Relaxed structures: In2Te3

Biaxial strain was applied to In2Te3 in the (0001) plane. Positive strain is tensile. The atoms and the rest of the lattice relaxed, so that the only stress is the imposed one.

In2Te3 (R-3m), -1.2% biaxial strain in the (0001) plane, relaxed in PBE+D3(BJ) (VASP):
{"group": "R-3m", "cell": {"a": 4.234, "c": 28.622}, "sites": [["In", "6c", 0, 0, 0.4008], ["Te", "3a", 0, 0, 0], ["Te", "6c", 0, 0, 0.2118]]}

In2Te3 (R-3m), +1.2% biaxial strain in the (0001) plane, relaxed in PBE+D3(BJ) (VASP):
{"group": "R-3m", "cell": {"a": 4.337, "c": 27.904}, "sites": [["In", "6c", 0, 0, 0.4014], ["Te", "3a", 0, 0, 0], ["Te", "6c", 0, 0, 0.2114]]}

In2Te3 (R-3m), +2.4% biaxial strain in the (0001) plane, relaxed in PBE+D3(BJ) (VASP):
{"group": "R-3m", "cell": {"a": 4.389, "c": 27.533}, "sites": [["In", "6c", 0, 0, 0.4018], ["Te", "3a", 0, 0, 0], ["Te", "6c", 0, 0, 0.2112]]}

In2Te3 (R-3m), +2.4% biaxial strain in the (0001) plane, other dimensions held, relaxed in PBE+D3(BJ) (VASP):
{"group": "R-3m", "cell": {"a": 4.389, "c": 28.27}, "sites": [["In", "6c", 0, 0, 0.4013], ["Te", "3a", 0, 0, 0], ["Te", "6c", 0, 0, 0.2126]]}
